Crystal record: AgNiSn2 (P-3m1)

This crystal was modelled from PdNiSn2 (P-3m1; itself made from NiAuSn2 by substitution) by replacing Pd by Ag.

Method
We optimised the atoms and lattice with plane-wave PBE in GPAW, keeping the symmetry. For comparison we relaxed it with the machine-learned potential SevenNet-0.

Computing times, on virtual CPUs of a shared server
Method | k-points | One run
PBE (GPAW) | 10×10×7 | 1.9 min on 2 CPUs
revTPSS (VASP) | 10×10×7 | not given
SevenNet-0 | n/a | under 1 s on 1 CPU
One run is the wall time to compute the 4-atom cell from scratch, at fixed geometry with those k-points, plus any analysis of its bands, orbitals and charges, which differs between methods.

The density of states is a broadened average over interpolated bands, and can be 20% or more from the value at the Fermi level itself. The properties listed below are for a state with no moment on Ni. The Fermi velocity is from interpolated bands, which at times puts it 10 to 20% too low.

Properties
Property | Method and value
Formation energy (eV/atom) | PBE gives −0.113, SevenNet-0 gives −0.134
Volume per atom (Å³) | PBE gives 20.34, SevenNet-0 gives 20.49
Bulk modulus (GPa) | SevenNet-0 gives 85
Density of states at E_F (states/eV per atom) | PBE gives 0.44
Highest phonon at Γ (cm⁻¹) | SevenNet-0 gives 181
Mean Fermi velocity (10⁵ m/s) | PBE gives 7.5

It has no band gap in PBE, and the states at the Fermi level are mainly Ni d and Sn p.

Stability
At 0 K, local-orbital PBEsol in the program SIESTA finds no imaginary vibration at the zone centre.

Structure
The crystal is trigonal (P-3m1). Its primitive cell in POSCAR format:
AgNiSn2
1.0
4.1404 0 0
-2.0702 3.5857 0
0 0 5.481
Ni Ag Sn
1 1 2
Direct
0 0 0
0 0 0.5
0.3333 0.6667 0.2024
0.6667 0.3333 0.7976